Crystal record: PdSn6 (P4/mmm)

This crystal was modelled from PdIn6 (P4/mmm) by replacing In by Sn.

Method
We optimised the atoms and lattice with plane-wave r2SCAN in our DFT code, keeping the symmetry. For comparison we relaxed it with the hybrid HSE06 (our DFT code), PBEsol (VASP) and LDA+SOC (our DFT code).

Computing times, on virtual CPUs of a shared AMD EPYC server
Method | k-points | One run
r2SCAN (our DFT code) | 8×8×4 | 47 s on 1 CPU
r2SCAN (VASP) | 8×8×4 | not given
PBEsol (VASP) | 8×8×4 | not given
LDA+SOC (our DFT code) | 8×8×4 | 72 s on 1 CPU
TPSS (VASP) | 8×8×4 | not given
HSE06 (our DFT code) | 7×7×3 | 46 s on 4 CPUs
HSE12s+SOC (our DFT code) | 7×7×3 | 2.8 min on 12 CPUs
One run is the wall time to compute the 7-atom cell from scratch, at fixed geometry with those k-points, plus any analysis of its bands, orbitals and charges, which differs between methods.

A machine-learned potential finds that this structure, once disturbed, distorts and gains at least 59 meV per atom. HSE06 tends to make a metal's bands too wide and its moments too large, so a GGA is often nearer to measurement. The density of states is a broadened average over interpolated bands, and can be 20% or more from the value at the Fermi level itself.

Structure
The crystal is tetragonal (P4/mmm). Its primitive cell in extended XYZ format, in Å:
7
Lattice="4.6183 0 0 0 4.6183 0 0 0 8.3349" pbc="T T T"
Pd 0 0 0
Sn 0 0 4.167
Sn 2.309 2.309 4.167
Sn 0 2.309 1.645
Sn 0 2.309 6.69
Sn 2.309 0 1.645
Sn 2.309 0 6.69

Properties
Property | r2SCAN | HSE06 | PBEsol | LDA+SOC
Formation energy (eV/atom) | 0.042 | −0.047 | −0.144 | −0.118
Volume per atom (Å³) | 25.40 | 25.39 | 24.76 | 24.11
Bulk modulus (GPa) | n/a | 61 | n/a | n/a
Density of states at E_F (states/eV per atom) | 0.40 | 0.43 | 0.39 | 0.38
Highest phonon at Γ (cm⁻¹) | n/a | 137 | n/a | n/a

It has no band gap in r2SCAN. It has none in HSE06 or HSE12s+SOC either. With 11×11×6 k-points in place of 8×8×4, r2SCAN gives a density of states at E_F of 0.49 states/eV per atom.

Stability
At 0 K, HSE06 finds it unstable, with imaginary vibration at the zone centre (down to 29i cm⁻¹). In r2SCAN it is unstable against its elements.